Ti2SnGeO8 (Cmm2)

Ti2SnGeO8 was derived from Hf2SnGeO8 (P2; itself made from SnO2 by substitution) by replacing Hf by Ti.

How was it computed?
PBEsol: plane-wave DFT (VASP), gave the structure
HSE06: hybrid DFT (VASP), at the PBEsol geometry
MACE-MPA-0: machine-learned potential, relaxed for itself

Computing times, on virtual CPUs of a shared Intel Xeon server
Method | k-points | One run
PBEsol (VASP) | 5×4×5 | 1.9 min on 1 CPU
HSE06 (VASP) | 3×2×3 | 4.1 min on 2 CPUs
MACE-MPA-0 | n/a | 1.1 s on 1 CPU
One run is the wall time to compute the 12-atom cell from scratch, at fixed geometry with those k-points, plus any analysis of its bands, orbitals and charges, which differs between methods.

Where are the atoms?
The crystal is orthorhombic (Cmm2). Its primitive cell in extended XYZ format, in Å:
12
Lattice="4.5895 0 -0.0074 0 6.0364 0 -0.0073 0 4.5895" pbc="T T T"
O 1.346 5.949 1.346
O 3.702 4.561 0.88
O 0.88 4.561 3.702
O 3.236 5.949 3.236
O 1.382 3.091 1.382
O 3.742 1.473 0.84
O 0.84 1.473 3.742
O 3.201 3.091 3.201
Ge 0 6.022 0
Sn 2.291 1.488 2.291
Ti 2.291 4.534 2.291
Ti 0 3.081 0

Ti has 6 O at 1.93 to 2.01 Å; Sn has 6 O at 2.05 to 2.07 Å; Ge has 6 O at 1.91 to 1.93 Å.

What is known of its stability?
At 0 K, PBEsol finds it unstable, with imaginary vibration at the zone centre (down to 32i cm⁻¹), though PBEsol in the program GPAW finds no imaginary vibration at the zone centre.

What does the calculation predict?
Band gap (eV): PBEsol gives 1.57, HSE06 gives 3.30
Formation energy (eV/atom): PBEsol gives −2.415, MACE-MPA-0 gives −2.450
Volume per atom (Å³): PBEsol gives 10.60, MACE-MPA-0 gives 10.89
Bulk modulus (GPa): MACE-MPA-0 gives 190
Harmonic-mean electron mass (m_e): PBEsol gives 1.400
Harmonic-mean hole mass (m_e): PBEsol gives 1.63
Long-wavelength refractive index: PBEsol gives 2.47

In PBEsol the gap is direct; the valence edge is mainly O p; the conduction edge is mainly Ti d.